Relaxed structures: Ti2N

In Ti2N, a fraction x of the N atoms was replaced by C. Every composition used one cell of 12 atoms with 4 of these sites, and the atoms and the lattice relaxed.

Ti2N (Fddd), relaxed in PBEsol (Quantum ESPRESSO):
{"group": "Fddd", "origin": 2, "cell": {"a": 5.806, "b": 5.809, "c": 8.775}, "sites": [["N", "8b", 0.125, 0.125, 0.625], ["Ti", "16g", 0.125, 0.125, 0.3936]]}

Ti4CN (F222), relaxed in PBEsol (Quantum ESPRESSO):
{"group": "F222", "cell": {"a": 5.879, "b": 5.88, "c": 8.802}, "sites": [["C", "4d", 0.25, 0.25, 0.75], ["N", "4a", 0, 0, 0], ["Ti", "8g", 0, 0, 0.2323], ["Ti", "8h", 0.25, 0.25, 0.5152]]}

Ti2C (I41/amd), relaxed in PBEsol (Quantum ESPRESSO):
{"group": "I4_1/amd", "origin": 2, "cell": {"a": 4.213, "c": 8.803}, "sites": [["C", "4b", 0, 0.25, 0.375], ["Ti", "8e", 0, 0.25, 0.1383]]}
